Relaxed structures: Hf2TiS6

The amount of In in Hf2TiS6 was varied, by putting it in place of one Hf atom in cells of 36 and 18 atoms. In each cell the atoms and the lattice relaxed.

In substituting for Hf in Hf2TiS6 (P-3m1), 12.5% In, spin-polarized, relaxed in r2SCAN+D3(BJ) (VASP):
{"group": "P3m1", "cell": {"a": 7.136, "c": 17.204}, "sites": [["Hf", "1a", 0, 0, 0.1699], ["Hf", "3d", 0.5, 0, 0.17], ["Hf", "3d", 0.5001, 0.0003, 0.8298], ["In", "1a", 0, 0, 0.8284], ["S", "1b", "1/3", "2/3", 0.255], ["S", "1b", "1/3", "2/3", 0.5777], ["S", "1b", "1/3", "2/3", 0.915], ["S", "1c", "2/3", "1/3", 0.0859], ["S", "1c", "2/3", "1/3", 0.4228], ["S", "1c", "2/3", "1/3", 0.7439], ["S", "3d", 0.1667, 0.3333, 0.4229], ["S", "3d", 0.1667, 0.3334, 0.0858], ["S", "3d", 0.172, 0.3441, 0.7427], ["S", "3d", 0.3332, 0.1666, 0.2549], ["S", "3d", 0.3332, 0.1666, 0.5779], ["S", "3d", 0.3424, 0.1712, 0.9157], ["Ti", "1a", 0, 0, 0.5002], ["Ti", "3d", 0.5001, 0.0003, 0.5008]]}

In substituting for Hf in Hf2TiS6 (P-3m1), 12.5% In, spin-polarized, relaxed in rev-vdW-DF2 (VASP):
{"group": "P3m1", "cell": {"a": 7.125, "c": 17.107}, "sites": [["Hf", "1a", 0, 0, 0.17], ["Hf", "3d", 0, 0.5, 0.1701], ["Hf", "3d", 0.5002, 0.0003, 0.8299], ["In", "1a", 0, 0, 0.828], ["S", "1b", "1/3", "2/3", 0.2568], ["S", "1b", "1/3", "2/3", 0.5788], ["S", "1b", "1/3", "2/3", 0.9167], ["S", "1c", "2/3", "1/3", 0.0844], ["S", "1c", "2/3", "1/3", 0.4214], ["S", "1c", "2/3", "1/3", 0.7424], ["S", "3d", 0.1667, 0.3334, 0.4215], ["S", "3d", 0.1667, 0.3334, 0.0842], ["S", "3d", 0.1728, 0.3455, 0.7408], ["S", "3d", 0.3332, 0.1666, 0.5791], ["S", "3d", 0.3332, 0.1666, 0.2567], ["S", "3d", 0.3429, 0.1715, 0.9175], ["Ti", "1a", 0, 0, 0.4998], ["Ti", "3d", 0.5003, 0.0005, 0.5008]]}

In substituting for Hf in Hf2TiS6 (P-3m1), 25% In, spin-polarized, relaxed in r2SCAN+D3(BJ) (VASP):
18
Lattice="1.7777 -3.079 0 1.7777 3.079 0 0 0 34.8832" pbc="T T T"
S 1.778 1.026 1.482
Hf 0 0 2.944
S 1.778 -1.026 4.405
S 1.778 1.026 7.316
Ti 0 0 8.664
S 1.778 -1.026 9.995
S 1.778 1.026 12.871
In 0 0 14.444
S 1.778 -1.026 16.013
S 1.778 1.026 19.019
Hf 0 0 20.472
S 1.778 -1.026 21.941
S 1.778 1.026 24.855
Ti 0 0 26.194
S 1.778 -1.026 27.539
S 1.778 1.026 30.471
Hf 0 0 31.931
S 1.778 -1.026 33.393

In substituting for Hf in Hf2TiS6 (P-3m1), 25% In, spin-polarized, relaxed in rev-vdW-DF2 (VASP):
18
Lattice="1.7754 -3.0751 0 1.7754 3.0751 0 0 0 34.6079" pbc="T T T"
S 1.775 1.025 1.435
Hf 0 0 2.917
S 1.775 -1.025 4.398
S 1.775 1.025 7.233
Ti 0 0 8.594
S 1.775 -1.025 9.94
S 1.775 1.025 12.723
In 0 0 14.325
S 1.775 -1.025 15.921
S 1.775 1.025 18.843
Hf 0 0 20.315
S 1.775 -1.025 21.806
S 1.775 1.025 24.639
Ti 0 0 25.991
S 1.775 -1.025 27.35
S 1.775 1.025 30.2
Hf 0 0 31.68
S 1.775 -1.025 33.162
